Relaxed structures: Fe2SeTe

Biaxial strain was applied to Fe2SeTe in the (001) plane. Positive strain is tensile. The atoms and the rest of the lattice relaxed, so that the only stress is the imposed one.

Fe2SeTe (P4mm), -1.2% biaxial strain in the (001) plane, spin-polarized, relaxed in rev-vdW-DF2 (VASP):
{"group": "P4mm", "cell": {"a": 3.521, "c": 6.166}, "sites": [["Fe", "2c", 0, 0.5, 0.0102], ["Se", "1b", 0.5, 0.5, 0.2711], ["Te", "1a", 0, 0, 0.7085]]}

Fe2SeTe (P4mm), -2.4% biaxial strain in the (001) plane, spin-polarized, relaxed in rev-vdW-DF2 (VASP):
{"group": "P4mm", "cell": {"a": 3.479, "c": 6.247}, "sites": [["Fe", "2c", 0, 0.5, 0.0102], ["Se", "1b", 0.5, 0.5, 0.271], ["Te", "1a", 0, 0, 0.7087]]}

Fe2SeTe (P4mm), -3.6% biaxial strain in the (001) plane, spin-polarized, relaxed in rev-vdW-DF2 (VASP):
{"group": "P4mm", "cell": {"a": 3.436, "c": 6.342}, "sites": [["Fe", "2c", 0, 0.5, 0.0101], ["Se", "1b", 0.5, 0.5, 0.2703], ["Te", "1a", 0, 0, 0.7094]]}

Fe2SeTe (P4mm), -3.6% biaxial strain in the (001) plane, other dimensions held, spin-polarized, relaxed in rev-vdW-DF2 (VASP):
{"group": "P4mm", "cell": {"a": 3.436, "c": 6.094}, "sites": [["Fe", "2c", 0, 0.5, 0.0103], ["Se", "1b", 0.5, 0.5, 0.2797], ["Te", "1a", 0, 0, 0.6997]]}
